Relaxed structures: AlB3N3P

In AlB3N3P, every Al atom was replaced by Ga or In. Each began in the structure of AlB3N3P, and the atoms and the lattice relaxed within its symmetry.

GaB3N3P (P3m1), held on the lattice of AlB3N3P, relaxed in PBE+D3(BJ) (VASP):
{"group": "P3m1", "cell": {"a": 2.862, "c": 12.334}, "sites": [["B", "1a", 0, 0, 0.0074], ["B", "1a", 0, 0, 0.5113], ["B", "1b", "1/3", "2/3", 0.2618], ["Ga", "1b", "1/3", "2/3", 0.7698], ["N", "1b", "1/3", "2/3", 0.0043], ["N", "1c", "2/3", "1/3", 0.2524], ["N", "1c", "2/3", "1/3", 0.725], ["P", "1b", "1/3", "2/3", 0.468]]}
